Orthorhombic TiNb2CoIr2Al6 from first principles

This crystal was built from TiCoAl2 (P4/mmm) by replacing 66.7% of the Co by Ir in an ordered pattern, then replacing 66.7% of the Ti by Nb in an ordered pattern.

Our DFT code relaxed the cell in r2SCAN, with our DFT code's soft PAW datasets, plane waves to 500 eV, Gaussian smearing of 0.1 eV. A copy was also relaxed with the hybrid HSE06 (our DFT code) and PBEsol (our DFT code).

Computing times, on virtual CPUs of a shared AMD EPYC server
Method | k-points | One run
r2SCAN (our DFT code) | 8×8×5 | 1.9 min on 1 CPU
PBEsol (our DFT code) | 8×8×5 | 69 s on 1 CPU
SCAN (VASP) | 8×8×5 | not given
HSE06 (our DFT code) | 8×8×5 | 1.9 min on 8 CPUs
HISS (our DFT code) | 8×8×5 | 2 min on 8 CPUs
One run is the wall time to compute the 12-atom cell from scratch, at fixed geometry with those k-points, plus any analysis of its bands, orbitals and charges, which differs between methods.

The properties listed below are for a state with no moment on Co. HSE06 tends to make a metal's bands too wide and its moments too large, so a GGA is often nearer to measurement. The density of states is a broadened average over interpolated bands, and can be 20% or more from the value at the Fermi level itself.

Property | r2SCAN | HSE06 | PBEsol
Formation energy (eV/atom) | −0.649 | −0.684 | −0.592
Volume per atom (Å³) | 14.58 | 14.47 | 14.42
Bulk modulus (GPa) | n/a | n/a | 174
Density of states within 0.4 eV of E_F (states/eV per atom) | 0.36 | 0.28 | 0.39

It has no band gap in r2SCAN. It has none in HSE06 or HISS either.

At 0 K, r2SCAN finds no imaginary vibration at the zone centre, though the machine-learned potential SevenNet-l3i5 finds almost no stiffness against one strain. Its r2SCAN energy of mixing from Ti3CoIr2Al6 and Nb3CoIr2Al6 in the Cmmm structure is −14 meV/atom.

The crystal is orthorhombic (Cmmm). Its primitive cell in POSCAR format:
TiNb2CoIr2Al6
1.0
2.899 2.899 0
-5.7981 2.899 0
0 0 6.9379
Al Nb Ti Ir Co
6 2 1 2 1
Direct
0.5043 0.0086 0.2837
0.829 0.658 0.2837
0.1667 0.3333 0.2857
0.5043 0.0086 0.7163
0.829 0.658 0.7163
0.1667 0.3333 0.7143
0.0017 0.0035 0
0.3316 0.6632 0
0.6667 0.3333 0
0.0015 0.003 0.5
0.3318 0.6637 0.5
0.6667 0.3333 0.5